Crystal record: Eu2Mn5Al12 (R-3m)

The starting structure is Materials Project mp-1181563.

VASP relaxed the atoms and the lattice in PBE+U, with PBE PAW potentials (Al, Mn_pv, Eu), a 520 eV cutoff, Gaussian smearing of 0.1 eV, U = 6 eV on Eu f and 4×4×4 k-points along the computed cell's own vectors. The spins are collinear and spin–orbit coupling is left out, so no moment has an orbital part. An atom's moment is the part within a sphere round it, so the atoms' moments needn't add up to the cell's. In a test, such moments on V to Ni lay typically 0.2 to 0.4 μB from measured ordered moments. In a test, a search of spin orders like the one below ended with antiparallel spins for three in four known antiferromagnets, and with parallel ones for seven in eight ferromagnets.

Computing times, on virtual CPUs of a shared Intel Xeon server
Method | k-points | Work | Runs | Total CPU time
PBE+U (VASP) | 4×4×4 | 1 cell of 19 atoms, relaxed | 5 | 6.5 h
A total includes any relaxation, mostly from another method's geometry, and further runs for band edges, spin states, other properties or references, whose cells and meshes can differ.

The PBE+U formation energy is against the pure elements, each relaxed by the same method, and has no fitted corrections. In a test on known compounds, such values lay typically 0.05 eV per atom from measured enthalpies, and over 0.18 in one case of ten. It doesn't show whether the crystal is stable against other compounds.

Net spin moment of the 19-atom cell: PBE+U gives 4.40 μB
Formation energy: PBE+U gives −0.229 eV/atom
Volume: PBE+U gives 16.78 Å³ per atom

In PBE+U the state given has antiparallel spins that don't cancel, and no gap or one of under 0.1 eV. Its spins started with sizes of 4 μB on Mn and 7 μB on Eu. The crystal was first relaxed from a start with the spin of Eu opposed to those of the 3d metals, and two other patterns of signs were then tried at that geometry. The first state is the one given. The nearest other had parallel spins, with a net moment of 24.20 μB for this cell, and lay within 1 meV per atom of Eu or Mn of it, above or below. So small a difference leaves the true order open. The relaxation kept the symmetry of the atoms and their starting spins. Any distortions of under 0.02 Å were then averaged out.

The crystal is trigonal (R-3m). Its 19-atom cell in POSCAR format:
Eu2Mn5Al12
1.0
4.5768 2.6424 4.394
-4.5768 2.6424 4.394
0 -5.2848 4.394
Al Mn Eu
12 5 2
Direct
0.2794 0.7206 0
0.7206 0 0.2794
0 0.2794 0.7206
0.2794 0 0.7206
0 0.7206 0.2794
0.7206 0.2794 0
0.3348 0.3348 0.8843
0.3348 0.8843 0.3348
0.8843 0.3348 0.3348
0.6652 0.6652 0.1157
0.6652 0.1157 0.6652
0.1157 0.6652 0.6652
0 0 0.5
0 0.5 0
0.5 0 0
0.9019 0.9019 0.9019
0.0981 0.0981 0.0981
0.6537 0.6537 0.6537
0.3463 0.3463 0.3463

Spin moments in μB, in the same order of atoms:
PBE+U: 0.03 0.03 0.03 0.03 0.03 0.03 0.03 0.03 0.03 0.03 0.03 0.03 −1.98 −1.98 −1.98 −2.20 −2.20 6.70 6.70